Crystal record: HfMnCoGe (F-43m)

HfMnCoGe was modelled from TiMnCoGe (F-43m) by replacing Ti by Hf.

How was it computed?
Structure relaxed by r2SCAN in our DFT code. Relaxed separately: the hybrid HSE06 (our DFT code) and PBEsol (VASP).

Computing times, on virtual CPUs of a shared Intel Xeon server
Method | k-points | One run
r2SCAN (our DFT code) | 8×8×8 | 40 s on 1 CPU
r2SCAN (GPAW) | 8×8×8 | not given
PBEsol (VASP) | 8×8×8 | not given
r2SCAN+rVV10 (VASP) | 8×8×8 | not given
HSE06 (our DFT code) | 8×8×8 | 97 s on 2 CPUs
B3PW91 (VASP) | 4×4×4 | not given
RPA@r2SCAN (VASP) | n/a | not given
PBEsol+DMFT (w2dynamics) | 18×18×18 | not given
One run is the wall time to compute the 4-atom cell from scratch, at fixed geometry with those k-points, plus any analysis of its bands, orbitals and charges, which differs between methods. Semilocal runs correct the energies, forces and stresses of B3PW91 (VASP) for a coarse k-mesh, and a single run's time leaves them out. The RPA's time for a cell covers about twenty starts of its program, on the primitive cell and several k-meshes, which count as one run. DMFT's k-points and times are for primitive cells, which can have fewer atoms, and one run covers its bands and all the iterations of its loop.

The properties listed below are for a state with no moment on Co or Mn. The formation energy's elemental references include antiferromagnetic fcc Mn.

Where are the atoms?
data_HfMnCoGe
_symmetry_space_group_name_H-M 'F-43m'
_symmetry_Int_Tables_number 216
_cell_length_a 5.967
_cell_length_b 5.967
_cell_length_c 5.967
_cell_angle_alpha 90
_cell_angle_beta 90
_cell_angle_gamma 90
loop_
_atom_site_label
_atom_site_fract_x
_atom_site_fract_y
_atom_site_fract_z
Hf1 0 0 0
Mn1 0.25 0.25 0.25
Co1 0.25 0.25 0.75
Ge1 0 0 0.5

What does the calculation predict?
Property | Method and value
Band gap (eV) | r2SCAN gives 0.32, HSE06 gives 1.16, PBEsol gives 0.03
Formation energy (eV/atom) | r2SCAN gives −0.197, HSE06 gives 0.065, PBEsol gives −0.386
Volume per atom (Å³) | r2SCAN gives 13.28, HSE06 gives 13.25, PBEsol gives 13.04
Bulk modulus (GPa) | PBEsol gives 208
Harmonic-mean electron mass (m_e) | r2SCAN gives 1.650
Harmonic-mean hole mass (m_e) | r2SCAN gives 0.37

In r2SCAN the gap is indirect; the conduction edge is mainly Co d. Dynamical mean-field theory (PBEsol+DMFT in w2dynamics; U = 7.3 eV and J = 0.88 eV on Co d; U = 6 eV and J = 0.76 eV on Mn d) describes the paramagnet at 600 K. Such results depend on U and J. The paramagnet is a semimetal, or has a gap too narrow to survive at this temperature. It has no large unscreened d moment.

What is known of its stability?
At 0 K, r2SCAN finds no imaginary vibration at the zone centre. The RPA's numerical error is about 5 meV per atom in a crystal with a clear gap and 15 in one without, or at times three times that, so it doesn't resolve smaller differences. Its formation energies count from magnetic elements whose own energies can be 0.1 to 0.2 eV per atom off. In RPA@r2SCAN (VASP), at the r2SCAN geometry, this crystal's formation energy from the elements is −0.294 eV/atom.